Relaxed structures: YSc4N5

Biaxial strain was applied to YSc4N5 in the (001) plane. Positive strain is tensile. Indices refer to the conventional cell of the ordered crystal (Immm). On the cubic axes of the simpler crystal in which Sc and Y aren't told apart, (001) is of the type {110}. The atoms and the rest of the lattice relaxed, so that the only stress is the imposed one.

YSc4N5 (Immm), -3% biaxial strain in the (001) plane, relaxed in PBE (Quantum ESPRESSO):
{"group": "Immm", "cell": {"a": 3.146, "b": 4.473, "c": 16.506}, "sites": [["N", "2d", 0, 0.5, 0], ["N", "4j", 0, 0.5, 0.1997], ["N", "4j", 0, 0.5, 0.3929], ["Sc", "4i", 0, 0, 0.2017], ["Sc", "4i", 0, 0, 0.396], ["Y", "2a", 0, 0, 0]]}

YSc4N5 (Immm), -1.5% biaxial strain in the (001) plane, relaxed in PBE (Quantum ESPRESSO):
{"group": "Immm", "cell": {"a": 3.194, "b": 4.542, "c": 16.374}, "sites": [["N", "2d", 0, 0.5, 0], ["N", "4j", 0, 0.5, 0.1996], ["N", "4j", 0, 0.5, 0.393], ["Sc", "4i", 0, 0, 0.2017], ["Sc", "4i", 0, 0, 0.3963], ["Y", "2a", 0, 0, 0]]}

YSc4N5 (Immm), +1.5% biaxial strain in the (001) plane, relaxed in PBE (Quantum ESPRESSO):
{"group": "Immm", "cell": {"a": 3.292, "b": 4.68, "c": 16.149}, "sites": [["N", "2d", 0, 0.5, 0], ["N", "4j", 0, 0.5, 0.1993], ["N", "4j", 0, 0.5, 0.3932], ["Sc", "4i", 0, 0, 0.2018], ["Sc", "4i", 0, 0, 0.3968], ["Y", "2a", 0, 0, 0]]}

YSc4N5 (Immm), +3% biaxial strain in the (001) plane, relaxed in PBE (Quantum ESPRESSO):
{"group": "Immm", "cell": {"a": 3.34, "b": 4.75, "c": 16.054}, "sites": [["N", "2d", 0, 0.5, 0], ["N", "4j", 0, 0.5, 0.1992], ["N", "4j", 0, 0.5, 0.3933], ["Sc", "4i", 0, 0, 0.2018], ["Sc", "4i", 0, 0, 0.3971], ["Y", "2a", 0, 0, 0]]}

YSc4N5 (Immm), +3% biaxial strain in the (001) plane, other dimensions held, relaxed in PBE (Quantum ESPRESSO):
{"group": "Immm", "cell": {"a": 3.34, "b": 4.75, "c": 16.256}, "sites": [["N", "2d", 0, 0.5, 0], ["N", "4j", 0, 0.5, 0.1993], ["N", "4j", 0, 0.5, 0.3933], ["Sc", "4i", 0, 0, 0.2016], ["Sc", "4i", 0, 0, 0.3968], ["Y", "2a", 0, 0, 0]]}
